Relaxed structures: RbMgBiCl6

One point defect at a time was put into RbMgBiCl6: Cl vacancy; H interstitial; Li interstitial. The perfect cell has 27 atoms. Its lattice was held, and the atoms relaxed.

RbMgBiCl6 (P312), relaxed in r2SCAN (VASP):
{"group": "P312", "cell": {"a": 6.818, "c": 7.203}, "sites": [["Bi", "1d", "1/3", "2/3", 0.5], ["Cl", "6l", 0.3814, 0.0233, 0.2945], ["Mg", "1f", "2/3", "1/3", 0.5], ["Rb", "1a", 0, 0, 0]]}

A neutral Cl vacancy in RbMgBiCl6 (P312), 27-atom cell, spin-polarized, relaxed in r2SCAN (VASP):
26
Lattice="3.4092 5.9049 -7.2027 3.4092 -5.9049 -7.2027 -6.8184 0 -7.2027" pbc="T T T"
Cl 3.97 0.108 -16.594
Cl -2.308 0.108 -16.547
Cl -2.198 3.718 -16.463
Rb 6.494 -0.004 -14.555
Rb 0.124 -0.22 -14.373
Cl -1.451 2.075 -12.572
Cl -4.283 0.027 -12.359
Cl 2.364 3.655 -12.294
Cl -1.149 -2.609 -12.223
Cl 2.546 0.111 -12.21
Cl 1.945 -3.842 -12.017
Bi -0.107 3.973 -11.174
Mg -3.406 1.937 -10.999
Bi -3.415 -1.969 -10.751
Bi 3.501 -1.954 -10.729
Mg 3.388 1.988 -10.706
Mg 0.07 -3.661 -10.383
Cl -2.458 3.846 -9.759
Cl -2.373 0.228 -9.493
Cl -5.382 2.011 -9.385
Cl 1.564 2.106 -9.189
Cl -2.008 -3.559 -9.029
Cl 1.338 -2.17 -8.998
Rb -0.033 0.219 -7.16
Cl 2.075 3.499 -5.291
Cl 2.073 -3.853 -4.965

A neutral Cl vacancy in RbMgBiCl6 (P312), 27-atom cell, spin-polarized, relaxed in PBEsol (GPAW):
26
Lattice="3.3923 5.8756 -7.1256 3.3923 -5.8756 -7.1256 -6.7846 0 -7.1256" pbc="T T T"
Cl -1.969 -3.862 -16.393
Cl -2.311 0.108 -16.378
Cl 3.987 0.105 -16.366
Cl -2.191 3.682 -16.283
Rb 6.509 -0.013 -14.381
Rb 0.085 -0.188 -14.203
Cl -1.434 2.095 -12.418
Cl -4.238 0.036 -12.242
Cl 2.326 3.633 -12.183
Cl -1.155 -2.601 -12.125
Cl 2.541 0.106 -12.116
Cl 1.932 -3.83 -11.921
Bi -0.093 3.958 -10.996
Mg -3.385 1.938 -10.858
Bi -3.394 -1.962 -10.644
Bi 3.473 -1.95 -10.631
Mg 3.369 1.976 -10.612
Mg 0.067 -3.669 -10.293
Cl -2.438 3.837 -9.604
Cl -2.381 0.214 -9.354
Cl 1.536 2.109 -9.093
Cl -2.003 -3.573 -8.948
Cl 1.325 -2.154 -8.916
Rb -0.019 0.202 -7.086
Cl 2.077 3.483 -5.242
Cl 2.055 -3.814 -4.95

A neutral H interstitial in RbMgBiCl6 (P312), 27-atom cell, spin-polarized, relaxed in r2SCAN (VASP):
28
Lattice="3.4092 5.9049 -7.2027 3.4092 -5.9049 -7.2027 -6.8184 0 -7.2027" pbc="T T T"
Cl 1.276 1.686 -16.793
Cl -2.248 3.762 -16.515
Cl -2.341 0.296 -16.245
Rb 0.307 -0.246 -14.295
Rb -3.37 5.871 -14.341
Cl -1.282 -2.489 -12.453
Cl -3.99 -0.118 -12.468
Cl -1.044 1.98 -12.286
Cl 5.389 2.011 -12.224
Cl 2.394 3.645 -12.202
Cl 1.985 -3.394 -12.073
Cl 2.411 0.136 -11.837
Mg -3.266 1.887 -11.085
Mg -0.086 -4.077 -10.97
Bi -3.424 -2.136 -10.827
Bi 0.109 3.909 -10.824
Mg 3.431 1.963 -10.588
Bi 3.687 -1.881 -10.484
Cl -5.213 1.791 -9.543
Cl -2.29 3.619 -9.531
Cl 0.987 -5.647 -9.406
H -0.637 -1.14 -9.436
Cl -2.218 0.002 -9.435
Cl 0.425 -1.924 -9.186
Cl 1.407 2.247 -9.139
Rb 0.029 0.46 -6.757
Cl 2.46 3.241 -5.517
Cl -3.972 0.004 -5.365

A neutral H interstitial in RbMgBiCl6 (P312), 27-atom cell, spin-polarized, relaxed in PBEsol (GPAW):
28
Lattice="3.3923 5.8756 -7.1256 3.3923 -5.8756 -7.1256 -6.7846 0 -7.1256" pbc="T T T"
Cl 1.26 1.674 -16.6
Cl -2.232 3.73 -16.332
Cl -2.329 0.274 -16.091
Rb -3.335 5.817 -14.166
Rb 0.265 -0.229 -14.134
Cl -1.285 -2.488 -12.348
Cl -3.946 -0.098 -12.333
Cl -1.049 2.003 -12.156
Cl 2.368 3.616 -12.086
Cl 1.992 -3.389 -11.989
Cl 2.404 0.113 -11.746
Mg -3.243 1.889 -10.943
Mg -0.063 -4.013 -10.82
Bi -3.409 -2.147 -10.724
Bi 0.115 3.913 -10.682
Mg 3.405 1.941 -10.489
Bi 3.659 -1.894 -10.395
H -0.7 -1.106 -9.36
Cl -5.175 1.798 -9.397
Cl -2.257 3.589 -9.378
Cl 0.993 -5.612 -9.273
Cl -2.197 -0.029 -9.311
Cl 0.428 -1.897 -9.162
Cl 1.409 2.236 -9.021
Rb 0.069 0.42 -6.676
Cl 2.411 3.231 -5.443
Cl -3.942 0.019 -5.291
Cl 1.954 -3.856 -5.016

A neutral Li interstitial in RbMgBiCl6 (P312), 27-atom cell, spin-polarized, relaxed in r2SCAN (VASP):
28
Lattice="3.4092 5.9049 -7.2027 3.4092 -5.9049 -7.2027 -6.8184 0 -7.2027" pbc="T T T"
Cl -1.943 3.328 -16.485
Cl -1.953 -3.515 -16.169
Li -0.094 -3.882 -14.534
Rb 0.06 0.192 -14.489
Cl 1.898 -3.416 -13.1
Cl -1.341 -2.456 -12.899
Cl 2.964 0.019 -12.583
Cl 2.372 3.55 -12.387
Cl -1.823 0.904 -11.905
Mg 0.008 -3.731 -11.244
Bi 3.274 -2.117 -10.973
Bi -3.348 -1.777 -10.893
Mg 3.563 1.88 -10.933
Bi 0.108 3.875 -10.933
Mg -3.583 1.859 -10.621
Cl 0.762 -1.505 -10.239
Cl 1.715 -4.778 -9.961
Cl -1.882 -3.738 -9.626
Cl 4.235 -0.084 -9.499
Cl 1.521 2.076 -9.478
Cl -2.193 3.54 -9.364
Cl -2.911 0.064 -8.765
Rb 3.273 5.757 -7.377
Rb 0.13 -0.075 -7.331
Cl -4.162 0.129 -5.298
Cl 2.19 -3.625 -5.163
Cl 2.296 3.499 -5.037
Cl 1.684 0.093 -4.424

A neutral Li interstitial in RbMgBiCl6 (P312), 27-atom cell, spin-polarized, relaxed in PBEsol (GPAW):
28
Lattice="3.3923 5.8756 -7.1256 3.3923 -5.8756 -7.1256 -6.7846 0 -7.1256" pbc="T T T"
Cl -1.927 3.309 -16.309
Cl -1.95 -3.489 -15.984
Li -0.092 -3.864 -14.378
Rb 0.073 0.177 -14.339
Cl 1.887 -3.371 -12.968
Cl -1.345 -2.442 -12.773
Cl 2.956 0.014 -12.448
Cl 2.345 3.522 -12.275
Cl -1.816 0.829 -11.769
Mg 0.014 -3.696 -11.114
Bi 3.248 -2.13 -10.832
Bi -3.316 -1.748 -10.799
Mg 3.56 1.862 -10.816
Bi 0.114 3.851 -10.816
Mg -3.576 1.836 -10.517
Cl 0.751 -1.474 -10.119
Cl 1.766 -4.717 -9.862
Cl -1.87 -3.697 -9.505
Cl 4.198 -0.09 -9.363
Cl 1.514 2.084 -9.356
Cl -2.173 3.506 -9.264
Cl -2.922 0.052 -8.663
Rb 0.096 -0.056 -7.253
Rb 3.276 5.724 -7.293
Cl -4.123 0.128 -5.241
Cl 2.177 -3.59 -5.143
Cl 2.267 3.468 -5
Cl 1.652 0.086 -4.387
